Relaxed structures: PtPdTe4

Films of PtPdTe4 were cut with (001) or (010) faces. Each has the bulk's composition, and bare surfaces. The in-plane lattice was held at the bulk's, and all atoms relaxed.

PtPdTe4 (P21/c), relaxed in PBEsol (Quantum ESPRESSO):
{"group": "P2_1/c", "cell": {"a": 6.615, "b": 6.605, "c": 6.585, "beta": 90.85}, "sites": [["Pd", "2a", 0, 0, 0], ["Pt", "2d", 0.5, 0, 0.5], ["Te", "4e", 0.1306, 0.1294, 0.3708], ["Te", "4e", 0.3669, 0.635, 0.3652]]}

The (001) surface of PtPdTe4 (P21/c), 9.8 Å film, relaxed in PBEsol (Quantum ESPRESSO):
18
Lattice="6.6153 0 0 0 6.6049 0 0 0 21.3224" pbc="T T F"
Te 0.882 0.986 6.505
Te 2.402 4.349 6.478
Pt 3.21 0.114 7.437
Pd 0.051 3.383 7.416
Te 4.09 2.568 8.045
Te 5.699 5.858 8.039
Te 0.79 2.441 9.867
Te 2.366 5.729 9.861
Pd 6.524 0 10.661
Pt 3.216 3.302 10.661
Te 4.066 0.876 11.461
Te 5.642 4.164 11.456
Te 0.733 0.747 13.283
Te 2.341 4.037 13.277
Pd 6.381 3.222 13.906
Pt 3.222 6.491 13.885
Te 4.03 2.256 14.844
Te 5.55 5.619 14.817

The (010) surface of PtPdTe4 (P21/c), 9.9 Å film, relaxed in PBEsol (Quantum ESPRESSO):
18
Lattice="6.5845 -0.0027 0 -0.0948 6.6146 0 0 0 21.3515" pbc="T T F"
Te 5.62 2.339 6.515
Te 4.056 5.552 6.481
Pd 6.369 6.537 7.419
Pt 3.284 3.183 7.458
Te 2.43 0.731 8.038
Te 0.807 4.065 8.09
Te 5.723 0.855 9.878
Te 4.109 4.195 9.871
Pd 3.292 -0.001 10.676
Pt -0.047 3.307 10.676
Te 2.38 2.417 11.48
Te 0.767 5.756 11.473
Te 5.683 2.547 13.261
Te 4.06 5.881 13.313
Pd 0.121 0.075 13.932
Pt 3.206 3.429 13.893
Te 0.87 4.273 14.837
Te 2.434 1.06 14.871
